Sr13Co2Al12 (C2/m)

The starting structure is that of Ca13Al14 (C2/m), with the Al on one of its sites replaced by Co, and Ca replaced by Sr.

Method
VASP relaxed the atoms and the lattice in PBE, with PBE PAW potentials (Al, Co, Sr_sv), a 520 eV cutoff, Gaussian smearing of 0.1 eV and 3×3×3 k-points along the computed cell's own vectors. The spins are collinear and spin–orbit coupling is left out, so no moment has an orbital part. An atom's moment is the part within a sphere round it, so the atoms' moments needn't add up to the cell's. In a test, such moments on V to Ni lay typically 0.2 to 0.4 μB from measured ordered moments. In a test, a search of spin orders like the one below ended with antiparallel spins for three in four known antiferromagnets, and with parallel ones for seven in eight ferromagnets.

Computing times, on virtual CPUs of a shared Intel Xeon server
Method | k-points | Work | Runs | Total CPU time
PBE (VASP) | 3×3×3 | 1 cell of 27 atoms, relaxed | 3 | 5.3 h
A total includes any relaxation, mostly from another method's geometry, and further runs for band edges, spin states, other properties or references, whose cells and meshes can differ.

The PBE formation energy is against the pure elements, each relaxed by the same method, and has no fitted corrections. In a test on known compounds, such values lay typically 0.05 eV per atom from measured enthalpies, and over 0.18 in one case of ten. It doesn't show whether the crystal is stable against other compounds.

Structure
The crystal is monoclinic (C2/m). Its 27-atom cell in POSCAR format:
Sr13Co2Al12
1.0
8.0871 -5.1506 -0.0493
8.0871 5.1506 -0.0493
-3.2338 0 9.4922
Al Co Sr
12 2 13
Direct
0.5248 0.7898 0.0833
0.7898 0.5248 0.0833
0.4752 0.2102 0.9167
0.2102 0.4752 0.9167
0.0046 0.0046 0.1485
0.9954 0.9954 0.8515
0.2614 0.2614 0.6658
0.7386 0.7386 0.3342
0.3549 0.3549 0.4495
0.6451 0.6451 0.5505
0.2265 0.7735 0
0.7735 0.2265 0
0.3895 0.6105 0.5
0.6105 0.3895 0.5
0.3504 0.9391 0.3678
0.9391 0.3504 0.3678
0.6496 0.0609 0.6322
0.0609 0.6496 0.6322
0.6394 0.096 0.2365
0.096 0.6394 0.2365
0.3606 0.904 0.7635
0.904 0.3606 0.7635
0.1995 0.1995 0.0788
0.8005 0.8005 0.9212
0.5049 0.5049 0.2088
0.4951 0.4951 0.7912
0 0 0.5

Spin moments in μB, in the same order of atoms:
PBE: 0.00 0.00 0.00 0.00 0.00 0.00 0.00 0.00 0.00 0.00 0.00 0.00 1.15 1.15 −0.02 −0.02 −0.02 −0.02 −0.02 −0.02 −0.02 −0.02 0.00 0.00 −0.02 −0.02 −0.03

Results
Net spin moment of the 27-atom cell: PBE gives 1.40 μB
Formation energy: PBE gives −0.120 eV/atom
Volume: PBE gives 29.23 Å³ per atom

In PBE the state given has parallel spins, and no gap or one of under 0.1 eV. Its spins started with sizes of 2.5 μB on Co. The crystal was first relaxed from a start with parallel spins, and one other pattern of signs was then tried at that geometry. The first state is the one given. The other had antiparallel spins that cancel, and lay 86 meV per atom of Co above it. An order that wasn't tried may lie lower. The relaxation kept the symmetry of the atoms and their starting spins. Any distortions of under 0.02 Å were then averaged out.